Relaxed structures: MgZnO2

Films of MgZnO2 with (100) faces were cut to different thicknesses. Each has the bulk's composition, and bare surfaces. Indices refer to the conventional cell of the ordered crystal (Pmmn). On the cubic axes of the simpler crystal in which Mg and Zn aren't told apart, (100) is of the type {110}. The in-plane lattice was held at the bulk's, and all atoms relaxed.

MgZnO2 (Pmmn), relaxed in PBE (VASP):
{"group": "Pmmn", "origin": 2, "cell": {"a": 3.039, "b": 4.291, "c": 12.148}, "sites": [["Mg", "2a", 0.25, 0.25, 0.1887], ["Mg", "2a", 0.25, 0.25, 0.4365], ["O", "2b", 0.25, 0.75, 0.1882], ["O", "2b", 0.25, 0.75, 0.442], ["O", "2b", 0.25, 0.75, 0.687], ["O", "2b", 0.25, 0.75, 0.9335], ["Zn", "2a", 0.25, 0.25, 0.6854], ["Zn", "2a", 0.25, 0.25, 0.9382]]}

The (100) surface of MgZnO2 (Pmmn), 4.6 Å film, relaxed in PBE (VASP):
24
Lattice="4.2906 0 0 0 12.1473 0 0 0 16.0388" pbc="T T F"
O 0 6.811 6.543
O 0 9.865 6.522
O 0 0.772 6.556
Zn 2.145 0.778 6.558
O 0 3.795 6.58
Zn 2.145 3.781 6.562
Mg 2.145 6.824 6.616
Mg 2.145 9.894 6.623
Mg 0 2.275 8.019
O 2.145 2.275 8.019
Mg 0 5.317 8.019
O 2.145 5.34 8.019
Zn 0 8.339 8.019
O 2.145 8.359 8.019
Zn 0 11.376 8.019
O 2.145 11.379 8.019
Mg 2.145 6.824 9.423
Mg 2.145 9.894 9.415
O 0 0.772 9.483
Zn 2.145 0.778 9.48
O 0 3.795 9.459
Zn 2.145 3.781 9.477
O 0 6.811 9.496
O 0 9.865 9.517

The (100) surface of MgZnO2 (Pmmn), 6.1 Å film, relaxed in PBE (VASP) (doubtful: the cells may differ in a second way, such as a distortion that only some of them made, so their differences needn't come from the stated change):
32
Lattice="4.2906 0 0 0 12.1473 0 0 0 17.5582" pbc="T T F"
O 0 10.757 4.733
Mg 2.145 10.712 4.876
Zn 0 8.972 5.756
O 2.145 8.978 5.777
Zn 0 11.873 6.447
O 2.145 11.842 6.489
O 0 7.165 6.659
Mg 2.145 7.264 6.795
O 2.145 5.523 7.809
O 0 10.071 7.8
Mg 2.145 10.074 7.788
Mg 0 5.535 7.856
Zn 2.145 0.812 8.15
O 0 0.885 8.078
Zn 0 8.259 8.646
O 2.145 8.26 8.621
O 0 3.887 8.937
Zn 2.145 3.888 8.912
Zn 0 11.336 9.409
O 2.145 11.262 9.48
O 0 6.624 9.749
Mg 2.145 6.612 9.702
Mg 0 2.073 9.77
O 2.145 2.076 9.758
Mg 0 4.883 10.763
O 2.145 4.982 10.899
O 0 0.305 11.069
Zn 2.145 0.275 11.111
O 0 3.169 11.781
Zn 2.145 3.175 11.802
Mg 0 1.435 12.682
O 2.145 1.39 12.826

The (100) surface of MgZnO2 (Pmmn), 7.6 Å film, relaxed in PBE (VASP):
40
Lattice="4.2906 0 0 0 12.1473 0 0 0 19.0776" pbc="T T F"
O 0 6.801 6.535
O 0 9.864 6.489
O 0 0.776 6.564
Zn 2.145 0.779 6.604
O 0 3.797 6.603
Zn 2.145 3.793 6.609
Mg 2.145 6.818 6.636
Mg 2.145 9.884 6.637
Zn 0 8.339 7.892
Zn 0 11.368 7.914
Mg 0 2.278 7.976
O 2.145 2.28 7.996
Mg 0 5.321 7.966
O 2.145 5.352 8.001
O 2.145 8.356 7.99
O 2.145 11.361 7.994
Zn 2.145 0.721 9.539
O 0 0.828 9.539
O 0 3.798 9.539
Zn 2.145 3.829 9.539
O 0 6.77 9.539
Mg 2.145 6.868 9.539
O 0 9.876 9.539
Mg 2.145 9.853 9.539
Mg 0 2.278 11.102
O 2.145 2.28 11.082
Mg 0 5.321 11.111
O 2.145 5.352 11.077
O 2.145 8.356 11.088
O 2.145 11.361 11.084
Zn 0 8.339 11.186
Zn 0 11.368 11.164
Mg 2.145 6.818 12.442
Mg 2.145 9.884 12.441
O 0 0.776 12.513
Zn 2.145 0.779 12.473
O 0 3.797 12.474
Zn 2.145 3.793 12.469
O 0 6.801 12.543
O 0 9.864 12.589
